Relaxed structures: C6H15N3O7

Hydrostatic pressure was applied to C6H15N3O7. The atoms and the lattice relaxed at each pressure.

C6H15N3O7 (P21), relaxed in r2SCAN+D3(BJ) (doubtful: two programs disagree under rVV10):
{"group": "P2_1", "cell": {"a": 7.596, "b": 5.419, "c": 12.668, "beta": 94.49}, "sites": [["C", "2a", 0.0687, 0.4492, 0.1214], ["C", "2a", 0.2045, 0.0619, 0.4629], ["C", "2a", 0.2527, 0.1976, 0.5658], ["C", "2a", 0.2629, 0.3804, 0.1371], ["C", "2a", 0.2829, 0.1, 0.1302], ["C", "2a", 0.4444, 0.1454, 0.6033], ["H", "2a", 0.0021, 0.859, 0.8181], ["H", "2a", 0.009, 0.1742, 0.6259], ["H", "2a", 0.0108, 0.3895, 0.0441], ["H", "2a", 0.052, 0.6479, 0.1287], ["H", "2a", 0.1408, 0.9242, 0.6564], ["H", "2a", 0.1764, 0.1939, 0.7193], ["H", "2a", 0.2304, 0.394, 0.5535], ["H", "2a", 0.2397, 0.0867, 0.307], ["H", "2a", 0.3193, 0.4464, 0.2136], ["H", "2a", 0.3232, 0.4347, 0.9801], ["H", "2a", 0.3388, 0.6942, 0.0539], ["H", "2a", 0.4631, 0.9504, 0.6222], ["H", "2a", 0.4692, 0.693, 0.4582], ["H", "2a", 0.4845, 0.2533, 0.6738], ["H", "2a", 0.4936, 0.4728, 0.0666], ["N", "2a", 0.1357, 0.1144, 0.6474], ["N", "2a", 0.2624, 0.5964, 0.7871], ["N", "2a", 0.3606, 0.5026, 0.0547], ["O", "2a", 0.1422, 0.8529, 0.4627], ["O", "2a", 0.1649, 0.6165, 0.7026], ["O", "2a", 0.2456, 0.187, 0.3813], ["O", "2a", 0.2561, 0.9738, 0.2117], ["O", "2a", 0.2723, 0.3887, 0.8326], ["O", "2a", 0.3144, 0.0092, 0.0432], ["O", "2a", 0.3453, 0.7767, 0.8248]]}

C6H15N3O7 (P21), relaxed in HSE06+D3(BJ):
{"group": "P2_1", "cell": {"a": 7.807, "b": 5.431, "c": 12.733, "beta": 94.91}, "sites": [["C", "2a", 0.0772, 0.4377, 0.1203], ["C", "2a", 0.209, 0.0646, 0.4622], ["C", "2a", 0.2552, 0.2029, 0.564], ["C", "2a", 0.266, 0.3689, 0.134], ["C", "2a", 0.2866, 0.0894, 0.1299], ["C", "2a", 0.4408, 0.1505, 0.6034], ["H", "2a", 0.0108, 0.3481, 0.1814], ["H", "2a", 0.0162, 0.1865, 0.6203], ["H", "2a", 0.0176, 0.3787, 0.0439], ["H", "2a", 0.0617, 0.636, 0.128], ["H", "2a", 0.1438, 0.9392, 0.6558], ["H", "2a", 0.1764, 0.2129, 0.7147], ["H", "2a", 0.2358, 0.3987, 0.5497], ["H", "2a", 0.2478, 0.083, 0.3089], ["H", "2a", 0.3182, 0.4266, 0.9772], ["H", "2a", 0.3228, 0.4368, 0.2095], ["H", "2a", 0.3405, 0.6806, 0.0526], ["H", "2a", 0.4592, 0.9561, 0.6222], ["H", "2a", 0.4743, 0.6988, 0.4567], ["H", "2a", 0.4787, 0.2576, 0.6739], ["H", "2a", 0.4877, 0.4555, 0.062], ["N", "2a", 0.1391, 0.1281, 0.6438], ["N", "2a", 0.2597, 0.61, 0.7852], ["N", "2a", 0.3585, 0.4889, 0.0517], ["O", "2a", 0.1409, 0.8624, 0.462], ["O", "2a", 0.1693, 0.6354, 0.7002], ["O", "2a", 0.2572, 0.1812, 0.3815], ["O", "2a", 0.2599, 0.9696, 0.2116], ["O", "2a", 0.2629, 0.4035, 0.8289], ["O", "2a", 0.3205, 0.995, 0.0453], ["O", "2a", 0.3423, 0.7836, 0.8245]]}

C6H15N3O7 (P21), at 1.5 GPa, relaxed in r2SCAN+D3(BJ) (doubtful: two programs disagree under rVV10):
{"group": "P2_1", "cell": {"a": 7.3, "b": 5.332, "c": 12.506, "beta": 94.14}, "sites": [["C", "2a", 0.0561, 0.4616, 0.119], ["C", "2a", 0.2024, 0.0593, 0.4636], ["C", "2a", 0.2536, 0.1926, 0.5681], ["C", "2a", 0.2573, 0.3926, 0.1384], ["C", "2a", 0.277, 0.1088, 0.1295], ["C", "2a", 0.4527, 0.136, 0.604], ["H", "2a", 0.0011, 0.4007, 0.0399], ["H", "2a", 0.0013, 0.1672, 0.6303], ["H", "2a", 0.0216, 0.8696, 0.8217], ["H", "2a", 0.0377, 0.6633, 0.1259], ["H", "2a", 0.136, 0.9095, 0.6565], ["H", "2a", 0.1772, 0.1767, 0.724], ["H", "2a", 0.2305, 0.3924, 0.5573], ["H", "2a", 0.2323, 0.0902, 0.3052], ["H", "2a", 0.3124, 0.4582, 0.2165], ["H", "2a", 0.3289, 0.4404, 0.9814], ["H", "2a", 0.3353, 0.7102, 0.0527], ["H", "2a", 0.4582, 0.6815, 0.4592], ["H", "2a", 0.4701, 0.9377, 0.623], ["H", "2a", 0.4973, 0.2451, 0.6748], ["H", "2a", 0.4996, 0.992, 0.9294], ["N", "2a", 0.1327, 0.1031, 0.6505], ["N", "2a", 0.2675, 0.5842, 0.7881], ["N", "2a", 0.3621, 0.5163, 0.0563], ["O", "2a", 0.1457, 0.8424, 0.4631], ["O", "2a", 0.1574, 0.6008, 0.7066], ["O", "2a", 0.2356, 0.193, 0.3809], ["O", "2a", 0.2518, 0.9757, 0.2111], ["O", "2a", 0.2855, 0.3748, 0.8349], ["O", "2a", 0.3048, 0.0207, 0.0398], ["O", "2a", 0.3542, 0.7704, 0.8224]]}

C6H15N3O7 (P21), at 1.5 GPa, relaxed in rVV10 (doubtful: two programs disagree under rVV10):
{"group": "P2_1", "cell": {"a": 7.307, "b": 5.383, "c": 12.628, "beta": 94.52}, "sites": [["C", "2a", 0.0553, 0.4628, 0.1194], ["C", "2a", 0.2056, 0.0592, 0.4648], ["C", "2a", 0.2561, 0.1922, 0.5693], ["C", "2a", 0.2574, 0.3908, 0.1371], ["C", "2a", 0.2766, 0.1075, 0.1292], ["C", "2a", 0.4555, 0.1343, 0.6077], ["H", "2a", 0.0009, 0.6711, 0.3718], ["H", "2a", 0.0043, 0.9027, 0.9589], ["H", "2a", 0.0209, 0.8732, 0.8203], ["H", "2a", 0.0389, 0.6644, 0.1264], ["H", "2a", 0.133, 0.9118, 0.6562], ["H", "2a", 0.1743, 0.1793, 0.724], ["H", "2a", 0.2335, 0.0915, 0.3069], ["H", "2a", 0.2347, 0.3919, 0.5582], ["H", "2a", 0.316, 0.4568, 0.2145], ["H", "2a", 0.3252, 0.4379, 0.9793], ["H", "2a", 0.3345, 0.7068, 0.051], ["H", "2a", 0.4528, 0.6796, 0.454], ["H", "2a", 0.472, 0.9362, 0.6265], ["H", "2a", 0.499, 0.2425, 0.6789], ["H", "2a", 0.499, 0.9882, 0.9324], ["N", "2a", 0.1309, 0.1055, 0.65], ["N", "2a", 0.2636, 0.5869, 0.7873], ["N", "2a", 0.3611, 0.513, 0.0542], ["O", "2a", 0.1504, 0.8411, 0.4636], ["O", "2a", 0.1537, 0.6044, 0.704], ["O", "2a", 0.2379, 0.1939, 0.382], ["O", "2a", 0.2526, 0.9755, 0.2113], ["O", "2a", 0.2795, 0.3755, 0.8345], ["O", "2a", 0.3032, 0.0173, 0.0395], ["O", "2a", 0.3521, 0.7731, 0.8227]]}

C6H15N3O7 (P21), at 1.5 GPa, relaxed in HSE06+D3(BJ):
{"group": "P2_1", "cell": {"a": 7.41, "b": 5.346, "c": 12.545, "beta": 94.66}, "sites": [["C", "2a", 0.0616, 0.4576, 0.1185], ["C", "2a", 0.206, 0.0586, 0.4637], ["C", "2a", 0.255, 0.1929, 0.5677], ["C", "2a", 0.2592, 0.387, 0.1359], ["C", "2a", 0.2785, 0.1041, 0.1291], ["C", "2a", 0.4503, 0.1374, 0.6052], ["H", "2a", 0.0037, 0.3988, 0.04], ["H", "2a", 0.0053, 0.1737, 0.6262], ["H", "2a", 0.0131, 0.8663, 0.8218], ["H", "2a", 0.045, 0.6586, 0.1264], ["H", "2a", 0.137, 0.917, 0.6562], ["H", "2a", 0.1761, 0.1862, 0.7214], ["H", "2a", 0.2336, 0.3921, 0.5554], ["H", "2a", 0.2374, 0.0896, 0.3073], ["H", "2a", 0.3152, 0.4532, 0.2136], ["H", "2a", 0.3254, 0.4356, 0.9793], ["H", "2a", 0.336, 0.702, 0.0516], ["H", "2a", 0.4611, 0.6841, 0.4567], ["H", "2a", 0.4685, 0.9398, 0.624], ["H", "2a", 0.4931, 0.2463, 0.6762], ["H", "2a", 0.4966, 0.4816, 0.0683], ["N", "2a", 0.1342, 0.1096, 0.6481], ["N", "2a", 0.2637, 0.5925, 0.7864], ["N", "2a", 0.3604, 0.5085, 0.0542], ["O", "2a", 0.1472, 0.8451, 0.4629], ["O", "2a", 0.1606, 0.6113, 0.7035], ["O", "2a", 0.2427, 0.1885, 0.3818], ["O", "2a", 0.2531, 0.9767, 0.2109], ["O", "2a", 0.2767, 0.3851, 0.8325], ["O", "2a", 0.3084, 0.0127, 0.0412], ["O", "2a", 0.3492, 0.7744, 0.8222]]}

C6H15N3O7 (P21), at 3 GPa, relaxed in r2SCAN+D3(BJ) (doubtful: two programs disagree under rVV10):
{"group": "P2_1", "cell": {"a": 7.155, "b": 5.254, "c": 12.279, "beta": 93.28}, "sites": [["C", "2a", 0.0477, 0.4727, 0.1077], ["C", "2a", 0.1988, 0.0561, 0.4655], ["C", "2a", 0.2485, 0.4018, 0.1393], ["C", "2a", 0.2513, 0.1874, 0.572], ["C", "2a", 0.2708, 0.115, 0.129], ["C", "2a", 0.4545, 0.1296, 0.6051], ["H", "2a", 0.0051, 0.6614, 0.3635], ["H", "2a", 0.0142, 0.4256, 0.0226], ["H", "2a", 0.0257, 0.6751, 0.1196], ["H", "2a", 0.048, 0.869, 0.8436], ["H", "2a", 0.1284, 0.8965, 0.6595], ["H", "2a", 0.1741, 0.1615, 0.7311], ["H", "2a", 0.2246, 0.0899, 0.3043], ["H", "2a", 0.2274, 0.3903, 0.562], ["H", "2a", 0.2906, 0.4668, 0.221], ["H", "2a", 0.3383, 0.7237, 0.0547], ["H", "2a", 0.3474, 0.4464, 0.9857], ["H", "2a", 0.4566, 0.6746, 0.461], ["H", "2a", 0.4723, 0.9288, 0.6246], ["H", "2a", 0.4929, 0.0074, 0.9167], ["H", "2a", 0.4977, 0.7407, 0.3238], ["N", "2a", 0.1278, 0.0931, 0.6558], ["N", "2a", 0.2714, 0.5742, 0.7888], ["N", "2a", 0.3683, 0.528, 0.0618], ["O", "2a", 0.1446, 0.5872, 0.7144], ["O", "2a", 0.1451, 0.8338, 0.4642], ["O", "2a", 0.2282, 0.1957, 0.3819], ["O", "2a", 0.2436, 0.9744, 0.2105], ["O", "2a", 0.2983, 0.3658, 0.8382], ["O", "2a", 0.3027, 0.0303, 0.0372], ["O", "2a", 0.3666, 0.7644, 0.8142]]}

C6H15N3O7 (P21), at 3 GPa, relaxed in rVV10 (doubtful: two programs disagree under rVV10):
{"group": "P2_1", "cell": {"a": 7.179, "b": 5.299, "c": 12.386, "beta": 93.53}, "sites": [["C", "2a", 0.0461, 0.4725, 0.1073], ["C", "2a", 0.2017, 0.0563, 0.4666], ["C", "2a", 0.2476, 0.3998, 0.1384], ["C", "2a", 0.2532, 0.1878, 0.5729], ["C", "2a", 0.2702, 0.1134, 0.1289], ["C", "2a", 0.4565, 0.13, 0.608], ["H", "2a", 0.0069, 0.665, 0.365], ["H", "2a", 0.0099, 0.4248, 0.0226], ["H", "2a", 0.0253, 0.675, 0.119], ["H", "2a", 0.0494, 0.8709, 0.8433], ["H", "2a", 0.1253, 0.8982, 0.6591], ["H", "2a", 0.1717, 0.163, 0.7313], ["H", "2a", 0.2256, 0.0906, 0.3055], ["H", "2a", 0.2301, 0.3905, 0.5627], ["H", "2a", 0.2912, 0.4658, 0.2197], ["H", "2a", 0.3385, 0.7208, 0.054], ["H", "2a", 0.3455, 0.4442, 0.9842], ["H", "2a", 0.4529, 0.6754, 0.4572], ["H", "2a", 0.4746, 0.9294, 0.6274], ["H", "2a", 0.4923, 0.0029, 0.918], ["H", "2a", 0.4966, 0.741, 0.3206], ["N", "2a", 0.1262, 0.0951, 0.6556], ["N", "2a", 0.2691, 0.5764, 0.788], ["N", "2a", 0.3679, 0.5249, 0.0606], ["O", "2a", 0.1409, 0.5899, 0.7126], ["O", "2a", 0.1494, 0.8328, 0.465], ["O", "2a", 0.2303, 0.1968, 0.3826], ["O", "2a", 0.2436, 0.9732, 0.2108], ["O", "2a", 0.2945, 0.3664, 0.8383], ["O", "2a", 0.3021, 0.0271, 0.0372], ["O", "2a", 0.3666, 0.767, 0.8133]]}

C6H15N3O7 (P21), at 3 GPa, relaxed in HSE06+D3(BJ):
{"group": "P2_1", "cell": {"a": 7.214, "b": 5.269, "c": 12.378, "beta": 94.0}, "sites": [["C", "2a", 0.0519, 0.4684, 0.1123], ["C", "2a", 0.2038, 0.0556, 0.4652], ["C", "2a", 0.2529, 0.3974, 0.1376], ["C", "2a", 0.254, 0.188, 0.5708], ["C", "2a", 0.2733, 0.1114, 0.1293], ["C", "2a", 0.4542, 0.1295, 0.6069], ["H", "2a", 0.002, 0.6667, 0.3693], ["H", "2a", 0.0062, 0.4153, 0.0299], ["H", "2a", 0.0326, 0.6712, 0.1221], ["H", "2a", 0.0352, 0.8704, 0.8337], ["H", "2a", 0.131, 0.9044, 0.6581], ["H", "2a", 0.1739, 0.1726, 0.7267], ["H", "2a", 0.2302, 0.0911, 0.3065], ["H", "2a", 0.2323, 0.3903, 0.5596], ["H", "2a", 0.3018, 0.4636, 0.2176], ["H", "2a", 0.3365, 0.716, 0.0527], ["H", "2a", 0.3365, 0.442, 0.9825], ["H", "2a", 0.4552, 0.6748, 0.4568], ["H", "2a", 0.4715, 0.9293, 0.6262], ["H", "2a", 0.4966, 0.9975, 0.9239], ["H", "2a", 0.4996, 0.2397, 0.6783], ["N", "2a", 0.1298, 0.1, 0.6522], ["N", "2a", 0.2676, 0.5821, 0.7882], ["N", "2a", 0.3645, 0.5205, 0.058], ["O", "2a", 0.1487, 0.8361, 0.4639], ["O", "2a", 0.1538, 0.5977, 0.7084], ["O", "2a", 0.2352, 0.1923, 0.3826], ["O", "2a", 0.2474, 0.9769, 0.2109], ["O", "2a", 0.2868, 0.3741, 0.836], ["O", "2a", 0.3037, 0.0231, 0.0393], ["O", "2a", 0.3573, 0.769, 0.8196]]}
